Relaxed structures: Mg2Cd3O5

One point defect at a time was put into Mg2Cd3O5: O vacancy (next to 2 Cd and 4 Mg); Mg vacancy. The perfect cell has 30 atoms. Its lattice was held, and the atoms relaxed.

Mg2Cd3O5 (C2/m), relaxed in PBE (VASP):
{"group": "C2/m", "cell": {"a": 10.728, "b": 3.231, "c": 8.044, "beta": 119.72}, "sites": [["Cd", "2b", 0, 0.5, 0], ["Cd", "4i", 0.2053, 0.5, 0.794], ["Mg", "4i", 0.1008, 0, 0.4055], ["O", "2d", 0, 0.5, 0.5], ["O", "4i", 0.09, 0, 0.8801], ["O", "4i", 0.1975, 0.5, 0.3274]]}

A neutral O vacancy (next to 2 Cd and 4 Mg) in Mg2Cd3O5 (C2/m), 30-atom cell, relaxed in PBE (VASP):
{"group": "C2/m", "cell": {"a": 10.728, "b": 9.694, "c": 8.044, "beta": 119.72}, "sites": [["Cd", "2b", 0, 0.5, 0], ["Cd", "4g", 0, 0.1582, 0], ["Cd", "4i", 0.1409, 0.5, 0.7029], ["Cd", "8j", 0.2053, 0.1642, 0.803], ["Mg", "4i", 0.1046, 0, 0.409], ["Mg", "8j", 0.1069, 0.3148, 0.3934], ["O", "4h", 0, 0.1687, 0.5], ["O", "4i", 0.0781, 0, 0.863], ["O", "4i", 0.196, 0.5, 0.3261], ["O", "8j", 0.0859, 0.3328, 0.8762], ["O", "8j", 0.2065, 0.1636, 0.3294]]}

A neutral Mg vacancy in Mg2Cd3O5 (C2/m), 30-atom cell, spin-polarized, relaxed in PBE (VASP):
29
Lattice="5.3638 -4.8471 -0.0336 5.3638 4.8471 -0.0336 -3.9441 0 7.0104" pbc="T T T"
Cd 5.362 -3.229 -0.006
Cd 5.362 -0.003 -0.006
Cd 5.427 3.231 0.054
O 3.809 -1.616 0.534
O 9.294 -0.021 0.777
O 3.931 1.637 0.811
Cd 7.642 -1.616 1.415
Cd 7.823 1.659 1.422
Cd 2.459 -0.043 1.455
O 6.322 0.154 2.166
O 0.959 1.462 2.2
O 0.83 -1.616 2.307
Mg -0.529 0.039 2.836
Mg 4.835 1.577 2.803
O 3.263 -3.425 3.547
O 3.263 0.194 3.547
O 3.365 3.231 3.456
Mg 1.939 -1.616 4.139
Mg 7.253 -0.021 4.098
Mg 1.889 1.637 4.131
O 0.554 0.017 4.693
O 5.918 1.598 4.659
O 6.086 -1.616 4.886
Cd -0.987 -1.616 5.467
Cd 4.44 -0.041 5.452
Cd -0.924 1.657 5.486
O 2.841 -1.616 6.099
O -2.482 0.043 6.218
O 2.882 1.573 6.184
